Relaxed structures: SrSnO3

Biaxial strain was applied to SrSnO3 in the (001) plane. Positive strain is tensile. The atoms and the rest of the lattice relaxed, so that the only stress is the imposed one.

SrSnO3 (Imma), -1.5% biaxial strain in the (001) plane, relaxed in PBE (GPAW):
{"group": "Imma", "cell": {"a": 5.692, "b": 8.016, "c": 5.879}, "sites": [["O", "4e", 0, 0.25, 0.5806], ["O", "8g", 0.25, 0.0436, 0.25], ["Sn", "4b", 0, 0, 0.5], ["Sr", "4e", 0, 0.25, 0.0066]]}

SrSnO3 (Imma), -0.75% biaxial strain in the (001) plane, relaxed in PBE (GPAW):
{"group": "Imma", "cell": {"a": 5.735, "b": 8.077, "c": 5.851}, "sites": [["O", "4e", 0, 0.25, 0.5791], ["O", "8g", 0.25, 0.0434, 0.25], ["Sn", "4b", 0, 0, 0.5], ["Sr", "4e", 0, 0.25, 0.0078]]}

SrSnO3 (Imma), +0.75% biaxial strain in the (001) plane, relaxed in PBE (GPAW):
{"group": "Imma", "cell": {"a": 5.822, "b": 8.199, "c": 5.793}, "sites": [["O", "4e", 0, 0.25, 0.4235], ["O", "8g", 0.25, 0.0432, 0.75], ["Sn", "4b", 0, 0, 0.5], ["Sr", "4e", 0, 0.25, 0.9897]]}

SrSnO3 (Imma), +1.5% biaxial strain in the (001) plane, relaxed in PBE (GPAW):
{"group": "Imma", "cell": {"a": 5.865, "b": 8.26, "c": 5.765}, "sites": [["O", "4e", 0, 0.25, 0.5753], ["O", "8g", 0.25, 0.0433, 0.25], ["Sn", "4b", 0, 0, 0.5], ["Sr", "4e", 0, 0.25, 0.0116]]}

SrSnO3 (Imma), +1.5% biaxial strain in the (001) plane, other dimensions held, relaxed in PBE (GPAW):
{"group": "Imma", "cell": {"a": 5.865, "b": 8.26, "c": 5.822}, "sites": [["O", "4e", 0, 0.25, 0.424], ["O", "8g", 0.25, 0.0432, 0.75], ["Sn", "4b", 0, 0, 0.5], ["Sr", "4e", 0, 0.25, 0.9891]]}
